Relaxed structures: Ti3Ru2Cu

Films of Ti3Ru2Cu were cut with (110) or (101) faces. Each has the bulk's composition, and bare surfaces. Indices refer to the conventional cell of the ordered crystal (P4/mmm). On the cubic axes of the simpler crystal in which Cu and Ru aren't told apart, (110) is of the type {110} and (101) is of the type {310}. The in-plane lattice was held at the bulk's, and all atoms relaxed.

Ti3Ru2Cu (P4/mmm), relaxed in r2SCAN+SOC:
{"group": "P4/mmm", "cell": {"a": 3.065, "c": 9.181}, "sites": [["Cu", "1d", 0.5, 0.5, 0.5], ["Ru", "2h", 0.5, 0.5, 0.1685], ["Ti", "1a", 0, 0, 0], ["Ti", "2g", 0, 0, 0.3323]]}

The (110) surface of Ti3Ru2Cu (P4/mmm), 8.6 Å film, relaxed in r2SCAN:
24
Lattice="9.1777 0 0 0 4.334 0 0 0 19.4624" pbc="T T F"
Ti 0 2.167 6.434
Ti 2.941 2.167 6.4
Ti 6.237 2.167 6.4
Ru 1.563 0 6.639
Cu 4.589 0 6.643
Ru 7.615 0 6.639
Cu 4.589 2.167 8.417
Ti 0 0 8.626
Ti 3.027 0 8.637
Ti 6.15 0 8.637
Ru 1.553 2.167 8.641
Ru 7.624 2.167 8.641
Ru 1.553 0 10.821
Ru 7.624 0 10.821
Ti 0 2.167 10.836
Ti 3.027 2.167 10.826
Ti 6.15 2.167 10.826
Cu 4.589 0 11.045
Ru 1.563 2.167 12.824
Cu 4.589 2.167 12.82
Ru 7.615 2.167 12.824
Ti 0 0 13.029
Ti 2.941 0 13.062
Ti 6.237 0 13.062

The (110) surface of Ti3Ru2Cu (P4/mmm), 8.6 Å film, relaxed in PBEsol:
24
Lattice="9.1066 0 0 0 4.3081 0 0 0 19.4624" pbc="T T F"
Ti 2.922 2.154 6.421
Ti 6.185 2.154 6.421
Ti 0 2.154 6.474
Ru 1.55 0 6.652
Cu 4.553 0 6.656
Ru 7.556 0 6.652
Cu 4.553 2.154 8.439
Ti 0 0 8.639
Ru 1.545 2.154 8.649
Ru 7.562 2.154 8.649
Ti 3.013 0 8.652
Ti 6.093 0 8.652
Ru 1.545 0 10.814
Ru 7.562 0 10.814
Ti 0 2.154 10.824
Ti 3.013 2.154 10.81
Ti 6.093 2.154 10.81
Cu 4.553 0 11.024
Ru 1.55 2.154 12.81
Cu 4.553 2.154 12.807
Ru 7.556 2.154 12.81
Ti 0 0 12.989
Ti 2.922 0 13.041
Ti 6.185 0 13.041

The (110) surface of Ti3Ru2Cu (P4/mmm), 8.6 Å film, relaxed in r2SCAN+SOC:
24
Lattice="9.1798 0 0 0 4.3343 0 0 0 19.4624" pbc="T T F"
Ti 0 2.167 6.433
Ti 2.941 2.167 6.401
Ti 6.238 2.167 6.401
Ru 1.562 0 6.64
Cu 4.59 0 6.645
Ru 7.617 0 6.64
Cu 4.59 2.167 8.416
Ti 0 0 8.627
Ti 3.028 0 8.638
Ti 6.151 0 8.638
Ru 1.554 2.167 8.641
Ru 7.626 2.167 8.641
Ru 1.554 0 10.822
Ru 7.626 0 10.822
Ti 0 2.167 10.836
Ti 3.028 2.167 10.825
Ti 6.151 2.167 10.825
Cu 4.59 0 11.046
Ru 1.562 2.167 12.823
Cu 4.59 2.167 12.817
Ru 7.617 2.167 12.823
Ti 0 0 13.029
Ti 2.941 0 13.062
Ti 6.238 0 13.062

The (101) surface of Ti3Ru2Cu (P4/mmm), 8.7 Å film, relaxed in r2SCAN:
18
Lattice="9.6759 0 0 0 3.0646 0 0 0 20.6982" pbc="T T F"
Ti 5.816 0 6.682
Ru 0.963 1.532 6.717
Ti 8.797 0 7.357
Cu 3.865 1.532 7.523
Ti 1.901 0 8.37
Ru 6.758 1.532 8.359
Ti 4.83 0 9.41
Ru 9.644 1.532 9.398
Ti 7.728 0 10.349
Cu 2.89 1.532 10.349
Ti 0.951 0 11.288
Ru 5.812 1.532 11.3
Ti 3.88 0 12.328
Ru 8.698 1.532 12.34
Cu 1.916 1.532 13.175
Ti 6.659 0 13.341
Ti 9.641 0 14.016
Ru 4.818 1.532 13.982

The (101) surface of Ti3Ru2Cu (P4/mmm), 8.7 Å film, relaxed in PBEsol:
18
Lattice="9.6026 0 0 0 3.0463 0 0 0 20.6982" pbc="T T F"
Ti 5.799 0 6.709
Ru 0.988 1.523 6.742
Ti 8.748 0 7.386
Cu 3.809 1.523 7.49
Ti 1.89 0 8.404
Ru 6.729 1.523 8.374
Ti 4.797 0 9.386
Ru 9.583 1.523 9.409
Ti 7.67 0 10.349
Cu 2.869 1.523 10.349
Ti 0.94 0 11.312
Ru 5.757 1.523 11.29
Ti 3.847 0 12.294
Ru 8.611 1.523 12.324
Cu 1.928 1.523 13.208
Ti 6.592 0 13.312
Ti 9.54 0 13.989
Ru 4.749 1.523 13.956

The (101) surface of Ti3Ru2Cu (P4/mmm), 8.7 Å film, relaxed in r2SCAN+SOC:
18
Lattice="9.6779 0 0 0 3.0648 0 0 0 20.6982" pbc="T T F"
Ti 5.816 0 6.682
Ru 0.964 1.532 6.716
Ti 8.799 0 7.357
Cu 3.865 1.532 7.524
Ti 1.901 0 8.37
Ru 6.76 1.532 8.359
Ti 4.831 0 9.411
Ru 9.646 1.532 9.398
Ti 7.73 0 10.349
Cu 2.891 1.532 10.349
Ti 0.951 0 11.287
Ru 5.814 1.532 11.301
Ti 3.881 0 12.328
Ru 8.701 1.532 12.339
Cu 1.917 1.532 13.175
Ti 6.662 0 13.341
Ti 9.645 0 14.016
Ru 4.819 1.532 13.982
